ScGa3Al3N7 (R3m)

The starting structure is that of AlN (Fm-3m), with 3/7 of the Al replaced by Ga and 1/7 of the Al replaced by Sc in one ordered arrangement.

Method
r2SCAN: meta-GGA DFT (our DFT code), gave the structure
PBEsol: plane-wave DFT (our DFT code), relaxed for itself
MACE-MPA-0: machine-learned potential, relaxed for itself

Computing times, on virtual CPUs of a shared AMD EPYC server
Method | k-points | One run
r2SCAN (our DFT code) | 10×10×10 | 3.4 min on 1 CPU
r2SCAN (VASP) | 10×10×10 | not given
PBEsol (our DFT code) | 10×10×10 | 1.7 min on 1 CPU
r2SCAN+D3(BJ) (our DFT code) | 10×10×10 | 2.3 min on 1 CPU
HSE06 (our DFT code) | 4×4×4 | 2 min on 1 CPU
MACE-MPA-0 | n/a | under 1 s on 1 CPU
One run is the wall time to compute the 14-atom cell from scratch, at fixed geometry with those k-points, plus any analysis of its bands, orbitals and charges, which differs between methods. Semilocal runs correct the energies, forces and stresses of HSE06 (our DFT code) for a coarse k-mesh, and a single run's time leaves them out.

Structure
The crystal is trigonal (R3m). Its primitive cell in POSCAR format:
ScGa3Al3N7
1.0
1.4818 2.5666 0
-1.4818 2.5666 0
0 -1.7111 16.8977
N Al Sc Ga
7 3 1 3
Direct
0.0005 0.0005 0.0016
0.2885 0.2885 0.8655
0.5737 0.5737 0.7212
0.8544 0.8544 0.5631
0.1429 0.1429 0.4286
0.4277 0.4277 0.2831
0.7126 0.7126 0.1377
0.6443 0.6443 0.9328
0.4987 0.4987 0.4961
0.3567 0.3567 0.07
0.2142 0.2142 0.6426
0.9306 0.9306 0.7918
0.7851 0.7851 0.3552
0.0702 0.0702 0.2107

Sc has 6 N at 2.17 to 2.18 Å; Al has 6 N at 2.05 to 2.07 Å; Ga has 6 N at 2.09 to 2.12 Å.

Properties
Formation energy (eV/atom): r2SCAN gives −0.964, PBEsol gives −0.904, MACE-MPA-0 gives −0.792
Bulk modulus (GPa): PBEsol gives 240, MACE-MPA-0 gives 221
Shear modulus (GPa): PBEsol gives 164, MACE-MPA-0 gives 127

mBJ in the program VASP has no result, as it failed a test of convergence.

Stability
At 0 K, PBEsol finds no imaginary vibration at the zone centre.